Computed properties of B2CS (P3m1)

The starting structure is that of BAs (P6_3mc), with As replaced by equal parts of C and S in one ordered arrangement.

Method
rev-vdW-DF2: plane-wave DFT (VASP), gave the structure
G0W0@PBE: many-body GW (VASP), at the rev-vdW-DF2 geometry
LAK: meta-GGA DFT (VASP), at the rev-vdW-DF2 geometry

Computing times, on virtual CPUs of a shared server
Method | k-points | One run
rev-vdW-DF2 (VASP) | 14×14×7 | not given
LAK (VASP) | 14×14×7 | not given
HSE06@PBE (GPAW) | 8×8×4 | 96 s on 2 CPUs
G0W0@PBE (VASP) | 6×6×3 | not given
One run is the wall time to compute the 4-atom cell from scratch, at fixed geometry with those k-points, plus any analysis of its bands, orbitals and charges, which differs between methods.

The G0W0@PBE k-mesh misses a band edge, which was reached by a step of 0.24 eV along the rev-vdW-DF2 bands. The formation energy's elemental references include diamond-cubic C and the S8 molecule.

Structure
data_B2CS
_symmetry_space_group_name_H-M 'P3m1'
_symmetry_Int_Tables_number 156
_cell_length_a 2.864
_cell_length_b 2.864
_cell_length_c 5.508
_cell_angle_alpha 90
_cell_angle_beta 90
_cell_angle_gamma 120
loop_
_atom_site_label
_atom_site_fract_x
_atom_site_fract_y
_atom_site_fract_z
B1 0.3333 0.6667 0.3025
B2 0.6667 0.3333 0.9697
C1 0.3333 0.6667 0.006
S1 0.6667 0.3333 0.4718

Properties
Property | Method and value
Band gap (eV) | rev-vdW-DF2 gives 1.38, G0W0@PBE gives 2.34, LAK gives 1.99
Formation energy (eV/atom) | rev-vdW-DF2 gives −0.112
Volume per atom (Å³) | rev-vdW-DF2 gives 9.78
Harmonic-mean electron mass (m_e) | LAK gives 1.176
Harmonic-mean hole mass (m_e) | LAK gives 0.51
Highest TO phonon at Γ (cm⁻¹) | rev-vdW-DF2 gives 973

In rev-vdW-DF2 the gap is indirect; the valence edge is mainly C p, B p and S p; the conduction edge is mainly B p. Local-orbital LDA in the program CP2K disagrees on the volume per atom, giving 8.75 Å³.

Stability
At 0 K, rev-vdW-DF2 finds no imaginary vibration at the zone centre.